Relaxed structures: Ti2MoC2Si

In Ti2MoC2Si, every Mo atom was replaced by V, Nb or W. Each began in the structure of Ti2MoC2Si, and the atoms and the lattice relaxed within its symmetry.

Ti2MoC2Si (P-6m2), relaxed in LDA (VASP):
{"group": "P-6m2", "cell": {"a": 3.026, "c": 17.358}, "sites": [["C", "2h", "1/3", "2/3", 0.177], ["C", "2i", "2/3", "1/3", 0.3215], ["Mo", "2i", "2/3", "1/3", 0.1111], ["Si", "1a", 0, 0, 0], ["Si", "1b", 0, 0, 0.5], ["Ti", "2g", 0, 0, 0.2479], ["Ti", "2h", "1/3", "2/3", 0.3851]]}

Ti2MoC2Si (P-6m2), relaxed in MS-B86bl (VASP):
{"group": "P-6m2", "cell": {"a": 3.07, "c": 17.541}, "sites": [["C", "2h", "1/3", "2/3", 0.1756], ["C", "2i", "2/3", "1/3", 0.3206], ["Mo", "2i", "2/3", "1/3", 0.1093], ["Si", "1a", 0, 0, 0], ["Si", "1b", 0, 0, 0.5], ["Ti", "2g", 0, 0, 0.2463], ["Ti", "2h", "1/3", "2/3", 0.3847]]}

Ti2MoC2Si (P-6m2), relaxed in HSE06 (our DFT code):
{"group": "P-6m2", "cell": {"a": 3.057, "c": 17.315}, "sites": [["C", "2h", "1/3", "2/3", 0.175], ["C", "2i", "2/3", "1/3", 0.3207], ["Mo", "2i", "2/3", "1/3", 0.1084], ["Si", "1a", 0, 0, 0], ["Si", "1b", 0, 0, 0.5], ["Ti", "2g", 0, 0, 0.2453], ["Ti", "2h", "1/3", "2/3", 0.3841]]}

Ti2VC2Si (P-6m2), relaxed in PBEsol (our DFT code):
{"group": "P-6m2", "cell": {"a": 3.006, "c": 17.163}, "sites": [["C", "2h", "1/3", "2/3", 0.1682], ["C", "2i", "2/3", "1/3", 0.3165], ["Si", "1a", 0, 0, 0], ["Si", "1b", 0, 0, 0.5], ["Ti", "2g", 0, 0, 0.2419], ["Ti", "2h", "1/3", "2/3", 0.3815], ["V", "2i", "2/3", "1/3", 0.1074]]}

Ti2VC2Si (P-6m2), relaxed in LDA (VASP):
{"group": "P-6m2", "cell": {"a": 2.992, "c": 17.045}, "sites": [["C", "2h", "1/3", "2/3", 0.1681], ["C", "2i", "2/3", "1/3", 0.3165], ["Si", "1a", 0, 0, 0], ["Si", "1b", 0, 0, 0.5], ["Ti", "2g", 0, 0, 0.2419], ["Ti", "2h", "1/3", "2/3", 0.3816], ["V", "2i", "2/3", "1/3", 0.1072]]}

Ti2VC2Si (P-6m2), relaxed in MS-B86bl (VASP):
{"group": "P-6m2", "cell": {"a": 3.038, "c": 17.288}, "sites": [["C", "2h", "1/3", "2/3", 0.1677], ["C", "2i", "2/3", "1/3", 0.3161], ["Si", "1a", 0, 0, 0], ["Si", "1b", 0, 0, 0.5], ["Ti", "2g", 0, 0, 0.2414], ["Ti", "2h", "1/3", "2/3", 0.3815], ["V", "2i", "2/3", "1/3", 0.1066]]}

Ti2VC2Si (P-6m2), relaxed in r2SCAN+D3(BJ)-ATM (our DFT code):
{"group": "P-6m2", "cell": {"a": 3.022, "c": 17.169}, "sites": [["C", "2h", "1/3", "2/3", 0.1674], ["C", "2i", "2/3", "1/3", 0.3166], ["Si", "1a", 0, 0, 0], ["Si", "1b", 0, 0, 0.5], ["Ti", "2g", 0, 0, 0.2416], ["Ti", "2h", "1/3", "2/3", 0.3818], ["V", "2i", "2/3", "1/3", 0.1063]]}

Ti2VC2Si (P-6m2), relaxed in HSE06 (our DFT code):
{"group": "P-6m2", "cell": {"a": 3.016, "c": 17.082}, "sites": [["C", "2h", "1/3", "2/3", 0.1666], ["C", "2i", "2/3", "1/3", 0.3159], ["Si", "1a", 0, 0, 0], ["Si", "1b", 0, 0, 0.5], ["Ti", "2g", 0, 0, 0.2407], ["Ti", "2h", "1/3", "2/3", 0.3808], ["V", "2i", "2/3", "1/3", 0.106]]}

Ti2NbC2Si (P-6m2), relaxed in PBEsol (our DFT code):
{"group": "P-6m2", "cell": {"a": 3.074, "c": 17.653}, "sites": [["C", "2h", "1/3", "2/3", 0.1827], ["C", "2i", "2/3", "1/3", 0.3246], ["Nb", "2i", "2/3", "1/3", 0.1132], ["Si", "1a", 0, 0, 0], ["Si", "1b", 0, 0, 0.5], ["Ti", "2g", 0, 0, 0.2521], ["Ti", "2h", "1/3", "2/3", 0.3866]]}

Ti2NbC2Si (P-6m2), relaxed in LDA (VASP):
{"group": "P-6m2", "cell": {"a": 3.065, "c": 17.551}, "sites": [["C", "2h", "1/3", "2/3", 0.1838], ["C", "2i", "2/3", "1/3", 0.3253], ["Nb", "2i", "2/3", "1/3", 0.1134], ["Si", "1a", 0, 0, 0], ["Si", "1b", 0, 0, 0.5], ["Ti", "2g", 0, 0, 0.2528], ["Ti", "2h", "1/3", "2/3", 0.3871]]}

Ti2NbC2Si (P-6m2), relaxed in MS-B86bl (VASP):
{"group": "P-6m2", "cell": {"a": 3.102, "c": 17.77}, "sites": [["C", "2h", "1/3", "2/3", 0.1814], ["C", "2i", "2/3", "1/3", 0.3238], ["Nb", "2i", "2/3", "1/3", 0.1121], ["Si", "1a", 0, 0, 0], ["Si", "1b", 0, 0, 0.5], ["Ti", "2g", 0, 0, 0.2511], ["Ti", "2h", "1/3", "2/3", 0.3863]]}

Ti2NbC2Si (P-6m2), relaxed in r2SCAN+D3(BJ)-ATM (our DFT code):
{"group": "P-6m2", "cell": {"a": 3.094, "c": 17.653}, "sites": [["C", "2h", "1/3", "2/3", 0.1819], ["C", "2i", "2/3", "1/3", 0.3247], ["Nb", "2i", "2/3", "1/3", 0.112], ["Si", "1a", 0, 0, 0], ["Si", "1b", 0, 0, 0.5], ["Ti", "2g", 0, 0, 0.2517], ["Ti", "2h", "1/3", "2/3", 0.3868]]}

Ti2NbC2Si (P-6m2), relaxed in HSE06 (our DFT code):
{"group": "P-6m2", "cell": {"a": 3.087, "c": 17.603}, "sites": [["C", "2h", "1/3", "2/3", 0.1817], ["C", "2i", "2/3", "1/3", 0.3243], ["Nb", "2i", "2/3", "1/3", 0.1122], ["Si", "1a", 0, 0, 0], ["Si", "1b", 0, 0, 0.5], ["Ti", "2g", 0, 0, 0.251], ["Ti", "2h", "1/3", "2/3", 0.3859]]}

Ti2WC2Si (P-6m2), relaxed in PBEsol (our DFT code):
{"group": "P-6m2", "cell": {"a": 3.05, "c": 17.404}, "sites": [["C", "2h", "1/3", "2/3", 0.1763], ["C", "2i", "2/3", "1/3", 0.3212], ["Si", "1a", 0, 0, 0], ["Si", "1b", 0, 0, 0.5], ["Ti", "2g", 0, 0, 0.2473], ["Ti", "2h", "1/3", "2/3", 0.3846], ["W", "2i", "2/3", "1/3", 0.1099]]}

Ti2WC2Si (P-6m2), relaxed in LDA (VASP):
{"group": "P-6m2", "cell": {"a": 3.036, "c": 17.315}, "sites": [["C", "2h", "1/3", "2/3", 0.177], ["C", "2i", "2/3", "1/3", 0.3216], ["Si", "1a", 0, 0, 0], ["Si", "1b", 0, 0, 0.5], ["Ti", "2g", 0, 0, 0.2478], ["Ti", "2h", "1/3", "2/3", 0.385], ["W", "2i", "2/3", "1/3", 0.1102]]}

Ti2WC2Si (P-6m2), relaxed in MS-B86bl (VASP):
{"group": "P-6m2", "cell": {"a": 3.076, "c": 17.484}, "sites": [["C", "2h", "1/3", "2/3", 0.1749], ["C", "2i", "2/3", "1/3", 0.3203], ["Si", "1a", 0, 0, 0], ["Si", "1b", 0, 0, 0.5], ["Ti", "2g", 0, 0, 0.2458], ["Ti", "2h", "1/3", "2/3", 0.3844], ["W", "2i", "2/3", "1/3", 0.1082]]}

Ti2WC2Si (P-6m2), relaxed in r2SCAN+D3(BJ)-ATM (our DFT code):
{"group": "P-6m2", "cell": {"a": 3.073, "c": 17.31}, "sites": [["C", "2h", "1/3", "2/3", 0.1745], ["C", "2i", "2/3", "1/3", 0.3208], ["Si", "1a", 0, 0, 0], ["Si", "1b", 0, 0, 0.5], ["Ti", "2g", 0, 0, 0.2456], ["Ti", "2h", "1/3", "2/3", 0.3845], ["W", "2i", "2/3", "1/3", 0.1073]]}

Ti2WC2Si (P-6m2), relaxed in HSE06 (our DFT code):
{"group": "P-6m2", "cell": {"a": 3.07, "c": 17.249}, "sites": [["C", "2h", "1/3", "2/3", 0.1746], ["C", "2i", "2/3", "1/3", 0.3206], ["Si", "1a", 0, 0, 0], ["Si", "1b", 0, 0, 0.5], ["Ti", "2g", 0, 0, 0.2449], ["Ti", "2h", "1/3", "2/3", 0.3839], ["W", "2i", "2/3", "1/3", 0.1075]]}
